InB3N3P (Imm2)

This crystal was built from GaB3N3P (Imm2; itself made from BN by substitution) by replacing Ga by In.

rev-vdW-DF2: plane-wave DFT (VASP), gave the structure
r2SCAN+D3(BJ): meta-GGA DFT (VASP), relaxed for itself

Computing times, on virtual CPUs of a shared AMD EPYC server
Method | k-points | One run
rev-vdW-DF2 (VASP) | 15×15×15 | 2.1 min on 12 CPUs
r2SCAN-L (VASP) | 15×15×15 | 6.7 min on 6 CPUs
r2SCAN+D3(BJ) (VASP) | 15×15×15 | 3.6 min on 16 CPUs
One run is the wall time to compute the 8-atom cell from scratch, at fixed geometry with those k-points, plus any analysis of its bands, orbitals and charges, which differs between methods.

A machine-learned potential finds that this structure, once disturbed, distorts and gains at least 103 meV per atom. The formation energy's elemental references include orthorhombic P. The density of states is a broadened average over interpolated bands, and can be 20% or more from the value at the Fermi level itself.

Property | Method and value
Formation energy (eV/atom) | rev-vdW-DF2 gives −0.284, r2SCAN+D3(BJ) gives −0.330
Volume per atom (Å³) | rev-vdW-DF2 gives 13.44, r2SCAN+D3(BJ) gives 13.76
Density of states at E_F (states/eV per atom) | rev-vdW-DF2 gives 0.28, r2SCAN+D3(BJ) gives 0.26

It has no band gap in rev-vdW-DF2. The tight-binding model GFN1-xTB disagrees on the volume per atom, giving 16.42 Å³.

The crystal is orthorhombic (Imm2). Its primitive cell in extended XYZ format, in Å:
8
Lattice="-2.562 0 0 0 0 -8.386 1.281 -5.0033 -4.193" pbc="T T T"
B 0 -2.908 -7.243
B -1.281 0 -4.94
B -1.281 -2.095 -3.05
N 0 -2.635 -3.148
N -1.281 -2.368 -7.341
N 0 0 -5.548
P -1.281 0 -2.919
In 0 0 -7.741